Crystal record: B3N2As (C2/m)

B3N2As was built from B3N2P (C2/m; itself made from BN by substitution) by replacing P by As.

Method
Structure relaxed by rev-vdW-DF2 in the program VASP.

Computing times, on virtual CPUs of a shared server
Method | k-points | One run
rev-vdW-DF2 (VASP) | 12×12×12 | 3.6 min on 6 CPUs
One run is the wall time to compute the 12-atom cell from scratch, at fixed geometry with those k-points, plus any analysis of its bands, orbitals and charges, which differs between methods.

The cell's proportions changed by 29% as it relaxed. The density of states is a broadened average over interpolated bands, and can be 20% or more from the value at the Fermi level itself.

Properties
Formation energy (eV/atom): rev-vdW-DF2 gives −0.499
Volume per atom (Å³): rev-vdW-DF2 gives 9.89
Density of states within 0.4 eV of E_F (states/eV per atom): rev-vdW-DF2 gives 0.11

It has no band gap in rev-vdW-DF2, and the states at the Fermi level are mainly N p, B p and As p. Local-orbital LDA in the program SIESTA disagrees on the formation energy, giving −0.780 eV/atom.

Structure
The crystal is monoclinic (C2/m). Its primitive cell in fractional coordinates:
a, b, c = 2.575, 7.743, 6.381 Å; α, β, γ = 73.47°, 101.64°, 99.57°
B 0.4116 0.0659 0.7573
B 0.1943 0.2252 0.1633
B 0.8057 0.7748 0.8367
B 0.5884 0.9341 0.2427
B 0.0892 0.3121 0.8664
B 0.9108 0.6879 0.1336
N 0.6755 0.1255 0.2255
N 0.3245 0.8745 0.7745
N 0.0378 0.8398 0.2357
N 0.9622 0.1602 0.7643
As 0.616 0.5369 0.6952
As 0.384 0.4631 0.3048